Trigonal WHfSe3Te from first principles

WHfSe3Te was modelled from WMoSe3Te (P3m1) by replacing Mo by Ti, then replacing Ti by Hf.

We optimised the atoms and lattice with plane-wave rVV10 in our DFT code, keeping the symmetry. We then ran the hybrid HSE06 (our DFT code) and the hybrid M06-SX (VASP) on the result. For comparison we relaxed it with r2SCAN+rVV10 (our DFT code).

Computing times, on virtual CPUs of a shared AMD EPYC server
Method | k-points | One run
rVV10 (our DFT code) | 10×10×1 | 57 s on 1 CPU
r2SCAN+rVV10 (our DFT code) | 10×10×1 | 64 s on 1 CPU
OFR2 (VASP) | 10×10×1 | not given
HSE06 (our DFT code) | 10×10×1 | 80 s on 8 CPUs
M06-SX (VASP) | 10×10×1 | not given
One run is the wall time to compute the 12-atom cell from scratch, at fixed geometry with those k-points, plus any analysis of its bands, orbitals and charges, which differs between methods. M06-SX (VASP) takes its exact exchange from every second k-point along each axis.

HSE06 tends to make a metal's bands too wide and its moments too large, so a GGA is often nearer to measurement. M06-SX tends to make a metal's bands too wide and its moments too large, so a GGA is often nearer to measurement. M06-SX is a screened hybrid meta-GGA of the Minnesota family, meant for both molecules and solids. The density of states is a broadened average over interpolated bands, and can be 20% or more from the value at the Fermi level itself. The geometry comes from the rVV10 functional, which tends to make lattice constants too large, by up to about 3%.

Trigonal, P3m1 (No. 156), with a = 3.544 Å, c = 26.941 Å
Se 1a (0, 0, 0.1824), 1a (0, 0, 0.3035), 1b (1/3, 2/3, 0.0655), 1b (1/3, 2/3, 0.4202), 1b (1/3, 2/3, 0.5489), 1b (1/3, 2/3, 0.9444)
Hf 1a (0, 0, 0.4844), 1b (1/3, 2/3, 0.7458)
Te 1a (0, 0, 0.6705), 1a (0, 0, 0.8214)
W 1a (0, 0, 0.0049), 1b (1/3, 2/3, 0.2429)

Formation energy (eV/atom): rVV10 gives −0.556, r2SCAN+rVV10 gives −0.723
Volume per atom (Å³): rVV10 gives 24.43, r2SCAN+rVV10 gives 23.70
Bulk modulus (GPa): rVV10 gives 40, r2SCAN+rVV10 gives 40
Density of states within 0.4 eV of E_F (states/eV per atom): rVV10 gives 0.37, HSE06 gives 0.23, r2SCAN+rVV10 gives 0.30, M06-SX gives 0.17
Shear modulus (GPa): rVV10 gives 14, r2SCAN+rVV10 gives 15
Highest phonon at Γ (cm⁻¹): rVV10 gives 267, r2SCAN+rVV10 gives 286

It has no band gap in rVV10, and the states at the Fermi level are mainly Hf d and Te p. It has none in HSE06 or M06-SX either.

At 0 K, rVV10 finds no imaginary vibration at the zone centre.